Relaxed structures: Ba2PbO4

The amount of F in Ba2PbO4 was varied, by putting it in place of one O atom (2-fold site) in cells of 35, 14 and 7 atoms. In each cell the atoms and the lattice relaxed.

Ba2PbO4 (I4/mmm), relaxed in PBE (Quantum ESPRESSO):
{"group": "I4/mmm", "cell": {"a": 4.384, "c": 13.363}, "sites": [["Ba", "4e", 0, 0, 0.3558], ["O", "4c", 0, 0.5, 0], ["O", "4e", 0, 0, 0.1632], ["Pb", "2a", 0, 0, 0]]}

Ba2PbO4 (I4/mmm), relaxed in LDA (VASP):
{"group": "I4/mmm", "cell": {"a": 4.295, "c": 13.036}, "sites": [["Ba", "4e", 0, 0, 0.3558], ["O", "4c", 0, 0.5, 0], ["O", "4e", 0, 0, 0.1657], ["Pb", "2a", 0, 0, 0]]}

F substituting for O (2-fold site) in Ba2PbO4 (I4/mmm), 5% F, relaxed in PBE (Quantum ESPRESSO):
{"group": "I4", "cell": {"a": 9.819, "c": 13.538}, "sites": [["Ba", "2a", 0, 0, 0.3592], ["Ba", "2a", 0, 0, 0.6355], ["Ba", "8c", 0.096, 0.3059, 0.8556], ["Ba", "8c", 0.1113, 0.304, 0.1464], ["F", "2a", 0, 0, 0.8249], ["O", "2a", 0, 0, 0.1754], ["O", "4b", 0, 0.5, 0.019], ["O", "8c", 0.0935, 0.3236, 0.3358], ["O", "8c", 0.0987, 0.8029, 0.9967], ["O", "8c", 0.1, 0.7992, 0.4897], ["O", "8c", 0.105, 0.2799, 0.6637], ["Pb", "2a", 0, 0, 0.0165], ["Pb", "8c", 0.1012, 0.3016, 0.4997]]}

F substituting for O (2-fold site) in Ba2PbO4 (I4/mmm), 12.5% F, relaxed in PBE (Quantum ESPRESSO):
14
Lattice="0 0 6.2202 0 -6.2277 0 6.8871 3.1139 0" pbc="T T T"
Ba 1.869 -3.114 0
F 4.407 -3.114 0
Pb 0.228 0 0
O 2.413 0 0
Ba 4.953 0 0
O 6.831 -1.556 1.534
O 6.831 1.556 1.534
Pb 0 -3.114 3.11
O 2.3 -3.114 3.11
Ba 4.924 -3.114 3.11
Ba 2.078 0 3.11
O 4.599 0 3.11
O 6.831 -1.556 4.686
O 6.831 1.556 4.686

F substituting for O (2-fold site) in Ba2PbO4 (I4/mmm), 25% F, spin-polarized, relaxed in PBE (Quantum ESPRESSO):
7
Lattice="0 -3.1711 3.1711 0 3.1711 3.1711 -6.947 0 -3.1711" pbc="T T T"
Ba -5.049 0 0
F -2.55 0 0
O -0.08 -1.586 1.586
O -0.08 1.586 1.586
Pb -6.713 0 3.171
O -4.469 0 3.171
Ba -1.901 0 3.171

F substituting for O (2-fold site) in Ba2PbO4 (I4/mmm), 25% F, spin-polarized, relaxed in LDA (VASP):
7
Lattice="0 -3.1084 3.1084 0 3.1084 3.1084 -6.6823 0 -3.1084" pbc="T T T"
Ba -4.861 0 0
F -2.42 0 0
O -0.089 -1.554 1.554
O -0.089 1.554 1.554
Pb -6.496 0 3.108
O -4.274 0 3.108
Ba -1.818 0 3.108

F substituting for O (2-fold site) in Ba2PbO4 (I4/mmm), 25% F, spin-polarized, relaxed in r2SCAN (GPAW):
7
Lattice="0 -3.1297 3.1297 0 3.1297 3.1297 -6.9176 0 -3.1297" pbc="T T T"
Ba -5.027 0 0
F -2.518 0 0
O -0.074 -1.565 1.565
O -0.074 1.565 1.565
Pb -6.695 0 3.13
O -4.473 0 3.13
Ba -1.893 0 3.13
